Crystal record: SrCoPO2 (P4/mmm)

SrCoPO2 was derived from SrCoNO2 (P4/mmm; itself made from SrCoO3 by substitution) by replacing N by P.

Method
Quantum ESPRESSO relaxed the cell in PBEsol, with GBRV 1.5 ultrasoft PBEsol pseudopotentials, cutoffs of 40 Ry for the orbitals and 320 Ry for the density, and Gaussian smearing of 0.1 eV. A copy was also relaxed with the machine-learned potential PET-OMat-S.

Computing times, on virtual CPUs of a shared server
Method | k-points | One run
PBEsol (Quantum ESPRESSO) | 10×10×11 | 78 s on 6 CPUs
PET-OMat-S | n/a | under 1 s on 1 CPU
One run is the wall time to compute the 5-atom cell from scratch, at fixed geometry with those k-points, plus any analysis of its bands, orbitals and charges, which differs between methods.

A machine-learned potential finds that this structure, once disturbed, distorts and gains at least 781 meV per atom. The density of states is a broadened average over interpolated bands, and can be 20% or more from the value at the Fermi level itself. The formation energy's elemental references include orthorhombic P. Bulk SrCoPO2 was computed with parallel spins. At its relaxed geometry under PBEsol, one antiparallel start ends about 50 meV per magnetic atom higher, and no other order was tried.

Structure
The crystal is tetragonal (P4/mmm). Its primitive cell in fractional coordinates:
a, b, c = 4.077, 4.077, 4.117 Å; α, β, γ = 90°, 90°, 90°
P 0 0 0.5
O 0 0.5 0
O 0.5 0 0
Co 0 0 0
Sr 0.5 0.5 0.5

Stability
At 0 K, PET-OMat-S finds it unstable against strain.

Properties
Property | Method and value
Formation energy (eV/atom) | PBEsol gives −0.829
Spin moment per atom (μB) | PBEsol gives 0.22
Volume per atom (Å³) | PBEsol gives 13.69, PET-OMat-S gives 14.82
Density of states at E_F (states/eV per atom) | PBEsol gives 0.79

It has no band gap in PBEsol, and the states at the Fermi level are mainly Co d and O p.